Relaxed structures: TaMo3As4

The Mo and Ta atoms of TaMo3As4 were arranged in different patterns on the sites that they share. All patterns used one cell of 16 atoms with 8 of these sites, and the atoms and the lattice relaxed.

TaMo3As4 (Pmm2), relaxed in PBE (GPAW):
{"group": "Pmm2", "cell": {"a": 3.365, "b": 6.776, "c": 5.852}, "sites": [["As", "2g", 0, 0.2548, 0.8306], ["As", "2h", 0.5, 0.2517, 0.3358], ["Mo", "1a", 0, 0, 0.4992], ["Mo", "1b", 0, 0.5, 0.4967], ["Mo", "1d", 0.5, 0.5, 0.0035], ["Ta", "1c", 0.5, 0, 0.0011]]}

TaMo3As4 (Fmm2), relaxed in PBE (GPAW):
{"group": "Fmm2", "cell": {"a": 6.741, "b": 6.778, "c": 11.687}, "sites": [["As", "8b", 0.25, 0.25, 0.4151], ["As", "8c", 0, 0.2472, 0.1675], ["Mo", "4a", 0, 0, 0.9994], ["Mo", "8d", 0.2477, 0, 0.749], ["Ta", "4a", 0, 0, 0.5009]]}
